Computed properties of La3Ni4Si2 (C2/m)

The starting structure is a calculated one from the Alexandria database (agm003338105).

Structure relaxed by r2SCAN in our DFT code. Also run on that structure: the hybrid HSE06 (our DFT code). Relaxed separately: PBEsol (our DFT code).

Computing times, on virtual CPUs of a shared AMD EPYC server
Method | k-points | One run
r2SCAN (our DFT code) | 9×9×4 | 1.7 min on 1 CPU
r2SCAN (VASP) | 9×9×4 | not given
PBEsol (our DFT code) | 9×9×4 | 59 s on 1 CPU
r2SCAN+rVV10 (our DFT code) | 9×9×4 | 78 s on 1 CPU
HSE06 (our DFT code) | 9×9×4 | 85 s on 8 CPUs
HSE12 (our DFT code) | 9×9×4 | 87 s on 8 CPUs
One run is the wall time to compute the 9-atom cell from scratch, at fixed geometry with those k-points, plus any analysis of its bands, orbitals and charges, which differs between methods.

The properties listed below are for a state with no moment on Ni. HSE06 tends to make a metal's bands too wide and its moments too large, so a GGA is often nearer to measurement. The density of states is a broadened average over interpolated bands, and can be 20% or more from the value at the Fermi level itself.

The crystal is monoclinic (C2/m). Its primitive cell in JSON:
{"lattice_angstrom": [[5.659, -2.0247, 0.02], [5.659, 2.0247, 0.02], [-3.1835, 0.0, 7.7059]], "species": ["Si", "Si", "Ni", "Ni", "Ni", "Ni", "La", "La", "La"], "fractional": [[0.3456, 0.3456, 0.6962], [0.6544, 0.6544, 0.3038], [0.1697, 0.1697, 0.4386], [0.8303, 0.8303, 0.5614], [0.2783, 0.2783, 0.9346], [0.7217, 0.7217, 0.0654], [0.0, 0.0, 0.0], [0.3735, 0.3735, 0.3044], [0.6265, 0.6265, 0.6956]]}

Property | r2SCAN | HSE06 | PBEsol
Formation energy (eV/atom) | −0.584 | n/a | −0.595
Volume per atom (Å³) | 19.65 | n/a | 18.95
Bulk modulus (GPa) | n/a | n/a | 87
Density of states at E_F (states/eV per atom) | 0.75 | 0.59 | 0.78
Shear modulus (GPa) | n/a | n/a | 27

It has no band gap in r2SCAN, and the states at the Fermi level are mainly La d and Ni d. It has none in HSE06 or HSE12 either. The machine-learned potential SevenNet-0 disagrees on the bulk modulus, giving 65 GPa.

A sample of this composition has been made, with a cell that fits C2/c (Failamani et al., 2024).

At 0 K, PBEsol finds no imaginary vibration at the zone centre.